Relaxed structures: Sn3SiO8

In Sn3SiO8, every Sn atom was replaced by Ti or Zr. Each began in the structure of Sn3SiO8, and the atoms and the lattice relaxed within its symmetry.

Sn3SiO8 (C2/m), relaxed in PBEsol (VASP):
{"group": "C2/m", "cell": {"a": 9.125, "b": 6.181, "c": 4.68, "beta": 90.09}, "sites": [["O", "4i", 0.1376, 0.5, 0.8345], ["O", "4i", 0.1491, 0, 0.7743], ["O", "8j", 0.0934, 0.2202, 0.3205], ["Si", "2c", 0, 0, 0.5], ["Sn", "2d", 0, 0.5, 0.5], ["Sn", "4e", 0.25, 0.25, 0]]}

Ti3SiO8 (C2/m), relaxed in PBEsol (VASP):
{"group": "C2/m", "cell": {"a": 8.937, "b": 5.782, "c": 4.507, "beta": 90.15}, "sites": [["O", "4i", 0.1462, 0.5, 0.1836], ["O", "4i", 0.148, 0, 0.213], ["O", "8j", 0.0953, 0.2302, 0.6861], ["Si", "2c", 0, 0, 0.5], ["Ti", "2d", 0, 0.5, 0.5], ["Ti", "4e", 0.25, 0.25, 0]]}

Zr3SiO8 (C2/m), relaxed in PBEsol (VASP):
{"group": "C2/m", "cell": {"a": 9.216, "b": 6.257, "c": 4.74, "beta": 90.28}, "sites": [["O", "4i", 0.1379, 0.5, 0.1663], ["O", "4i", 0.1476, 0, 0.2257], ["O", "8j", 0.0935, 0.2161, 0.679], ["Si", "2c", 0, 0, 0.5], ["Zr", "2d", 0, 0.5, 0.5], ["Zr", "4e", 0.25, 0.25, 0]]}

Ti3SiO8 (C2/m), held on the lattice of Sn3SiO8, relaxed in PBEsol (VASP):
{"group": "C2/m", "cell": {"a": 9.125, "b": 6.181, "c": 4.68, "beta": 90.09}, "sites": [["O", "4i", 0.1492, 0.5, 0.8191], ["O", "4i", 0.1509, 0, 0.7911], ["O", "8j", 0.0932, 0.2301, 0.3174], ["Si", "2c", 0, 0, 0.5], ["Ti", "2d", 0, 0.5, 0.5], ["Ti", "4e", 0.25, 0.25, 0]]}
